TiTeHI (R3m)

This crystal was modelled from ZrSeHI (R3m) by replacing Zr by Ti, then replacing Se by Te.

How was it computed?
The geometry is from HSE06+D3 (VASP, 520 eV cutoff) under symmetry constraints. Single-point runs followed with RPA@r2SCAN (VASP). Values from r2SCAN+D3(BJ) (our DFT code) follow a separate relaxation.

Computing times, on virtual CPUs of a shared AMD EPYC server
Method | k-points | One run
HSE06+D3 (VASP) | 6×6×3 | not given
r2SCAN+D3(BJ) (our DFT code) | 9×9×4 | not given
r2SCAN (GPAW) | 9×9×4 | 15 min on 1 CPU
TASK (GPAW) | 9×9×4 | 8.2 min on 1 CPU
PBE0 (VASP) | 5×5×2 | not given
RPA@r2SCAN (VASP) | n/a | not given
One run is the wall time to compute the 4-atom cell from scratch, at fixed geometry with those k-points, plus any analysis of its bands, orbitals and charges, which differs between methods. Semilocal runs correct the energies, forces and stresses of HSE06+D3 (VASP) for a coarse k-mesh, and a single run's time leaves them out. The RPA's time for a cell covers about twenty starts of its program, on the primitive cell and several k-meshes, which count as one run.

Spin-orbit coupling is left out of the properties listed below, though the crystal holds I and Te. The formation energy's elemental references include the I2 molecule. The RPA's numerical error is about 5 meV per atom in a crystal with a clear gap and 15 in one without, or at times three times that, so it doesn't resolve smaller differences. HSE06+D3 (VASP): In tests on layered crystals, this functional mostly had a layer's own lattice within 1%, but put the layers 2 to 3% too far apart. The HSE06+D3 k-mesh is coarse, which can put its gap about 0.05 eV off.

Where are the atoms?
data_TiTeHI
_symmetry_space_group_name_H-M 'R3m'
_symmetry_Int_Tables_number 160
_cell_length_a 3.569
_cell_length_b 3.569
_cell_length_c 22.216
_cell_angle_alpha 90
_cell_angle_beta 90
_cell_angle_gamma 120
loop_
_atom_site_label
_atom_site_fract_x
_atom_site_fract_y
_atom_site_fract_z
H1 0 0 0.6614
Te1 0 0 0.4113
Ti1 0 0 0.9951
I1 0 0 0.2404

What does the calculation predict?
Property | Method and value
Band gap (eV) | HSE06+D3 gives 1.53, r2SCAN+D3(BJ) gives 1.03
Formation energy (eV/atom) | r2SCAN+D3(BJ) gives −0.755, RPA@r2SCAN gives −0.674
Volume per atom (Å³) | HSE06+D3 gives 20.43, r2SCAN+D3(BJ) gives 20.63
Harmonic-mean electron mass (m_e) | r2SCAN+D3(BJ) gives 0.877

In HSE06+D3 the gap is indirect; the conduction edge is mainly Ti d. PBE0 typically makes a semiconductor's gap 0.5 eV too wide. The hybrid PBE0 in the program VASP disagrees on the band gap, giving 2.24 eV.

What is known of its stability?
At 0 K, HSE06+D3 finds no imaginary vibration at the zone centre.